Sc2Pt2Ni2ZnIn (P-4m2)

This crystal was derived from ScPtPdZn (I-4m2) by replacing Pd by Ni, then replacing 50% of the Zn by In in an ordered pattern.

Method
Structure relaxed by r2SCAN in a DFT program. Relaxed separately: the hybrid HSE06, PBEsol and the machine-learned potential MACE-MPA-0.

Computing times, on virtual CPUs of a shared AMD EPYC server
Method | k-points | One run
r2SCAN | 8×8×7 | 90 s on 1 CPU
PBEsol | 8×8×7 | 76 s on 1 CPU
r2SCAN+rVV10 | 8×8×7 | 49 s on 1 CPU
HSE06 | 7×7×6 | 76 s on 6 CPUs
HISS | 7×7×6 | 67 s on 6 CPUs
MACE-MPA-0 | n/a | under 1 s on 1 CPU
One run is the wall time to compute the 8-atom cell from scratch, at fixed geometry with those k-points, plus any analysis of its bands, orbitals and charges, which differs between methods.

The cell's proportions changed by 29% as it relaxed. The properties listed below are for a state with no moment on Ni. HSE06 tends to make a metal's bands too wide and its moments too large, so a GGA is often nearer to measurement. The density of states is a broadened average over interpolated bands, and can be 20% or more from the value at the Fermi level itself.

Properties
Method | Formation energy (eV/atom) | Volume per atom (Å³) | Bulk modulus (GPa) | Density of states within 0.4 eV of E_F (states/eV per atom)
r2SCAN | −0.727 | 15.59 | n/a | 0.57
HSE06 | −0.790 | 15.71 | 142 | 0.45
PBEsol | −0.688 | 15.31 | 151 | 0.59
MACE-MPA-0 | −0.689 | 15.97 | 132 | n/a

It has no band gap in r2SCAN. It has none in HSE06 or HISS either.

Stability
At 0 K, r2SCAN finds no imaginary vibration at the zone centre, though MACE-MPA-0 finds a vibration that is very soft or unstable.

Structure
data_Sc2Pt2Ni2ZnIn
_symmetry_space_group_name_H-M 'P-4m2'
_symmetry_Int_Tables_number 115
_cell_length_a 4.466
_cell_length_b 4.466
_cell_length_c 6.254
_cell_angle_alpha 90
_cell_angle_beta 90
_cell_angle_gamma 90
loop_
_atom_site_label
_atom_site_fract_x
_atom_site_fract_y
_atom_site_fract_z
Sc1 0 0 0
Sc2 0.5 0.5 0.5
In1 0.5 0.5 0
Zn1 0 0 0.5
Ni1 0 0.5 0.2639
Pt1 0.5 0 0.2621